Relaxed structures: Ni3S2

In Ni3S2, every S atom was replaced by O or Se. Each began in the structure of Ni3S2, and the atoms and the lattice relaxed within its symmetry.

Ni3S2 (R32), relaxed in r2SCAN+rVV10 (VASP):
{"group": "R32", "cell": {"a": 5.657, "c": 7.024}, "sites": [["Ni", "9e", 0, 0.745, 0.5], ["S", "6c", 0, 0, 0.253]]}

Ni3O2 (R-3m), relaxed in LDA (CP2K):
{"group": "R-3m", "cell": {"a": 5.696, "c": 5.492}, "sites": [["Ni", "9d", 0, 0.5, 0.5], ["O", "6c", 0, 0, 0.2776]]}

Ni3Se2 (R32), held on the lattice of Ni3S2, relaxed in LDA (CP2K):
{"group": "R32", "cell": {"a": 5.582, "c": 6.897}, "sites": [["Ni", "9e", 0, 0.7562, 0.5], ["Se", "6c", 0, 0, 0.2292]]}
